Relaxed structures: PtGa4

Films of PtGa4 with (110) faces were cut to different thicknesses. Each has the bulk's composition, and bare surfaces. The in-plane lattice was held at the bulk's, and all atoms relaxed.

PtGa4 (Ccce), relaxed in PBEsol (GPAW):
{"group": "Ccce", "origin": 2, "cell": {"a": 5.472, "b": 11.555, "c": 5.545}, "sites": [["Ga", "16i", 0.1928, 0.1089, 0.5587], ["Pt", "4a", 0, 0.25, 0.25]]}

The (110) surface of PtGa4 (Ccce), 5.0 Å film, relaxed in PBEsol (GPAW):
10
Lattice="5.5447 0 0 0 6.3924 0 0 0 17.1206" pbc="T T F"
Ga 4.319 2.744 6.672
Ga 0.669 5.112 6.997
Ga 3.327 5.105 7.35
Pt 4.995 0.699 7.992
Ga 2.009 0.69 8.566
Ga 0.763 2.964 8.555
Pt 3.322 2.955 9.129
Ga 4.99 4.942 9.771
Ga 2.103 4.935 10.123
Ga 3.998 0.911 10.449

The (110) surface of PtGa4 (Ccce), 7.6 Å film, relaxed in PBEsol (GPAW):
15
Lattice="5.5447 0 0 0 6.3924 0 0 0 19.6393" pbc="T T F"
Ga 3.619 5.285 6.936
Ga 3.739 2.6 7.181
Ga 1.073 5.247 7.187
Ga 1.129 2.611 7.751
Pt 5.074 0.622 8.024
Ga 4.837 4.379 9.135
Ga 1.855 0.47 9.501
Pt 3.31 2.436 9.82
Ga 1.855 4.402 10.138
Ga 4.837 0.493 10.505
Pt 5.074 4.25 11.615
Ga 1.129 2.262 11.888
Ga 3.739 2.272 12.458
Ga 1.073 6.018 12.452
Ga 3.619 5.98 12.704

The (110) surface of PtGa4 (Ccce), 10.1 Å film, relaxed in PBEsol (GPAW):
20
Lattice="5.5447 0 0 0 6.3924 0 0 0 22.1581" pbc="T T F"
Ga 2.678 5.704 7.132
Ga 3.467 3.137 7.32
Ga 0.022 5.136 7.443
Pt 4.42 0.903 7.95
Ga 0.707 2.663 7.869
Ga 0.737 0.453 9.581
Pt 2.585 2.259 9.687
Ga 3.405 6.304 10.04
Ga 4.459 3.893 10.052
Ga 1.46 4.391 10.195
Ga 1.312 1.699 11.963
Ga 3.858 2.198 12.106
Ga 4.912 6.179 12.118
Pt 0.188 3.832 12.471
Ga 2.036 5.637 12.577
Pt 3.897 5.187 14.209
Ga 2.066 3.428 14.289
Ga 2.75 0.955 14.715
Ga 4.85 2.954 14.838
Ga 0.094 0.386 15.026
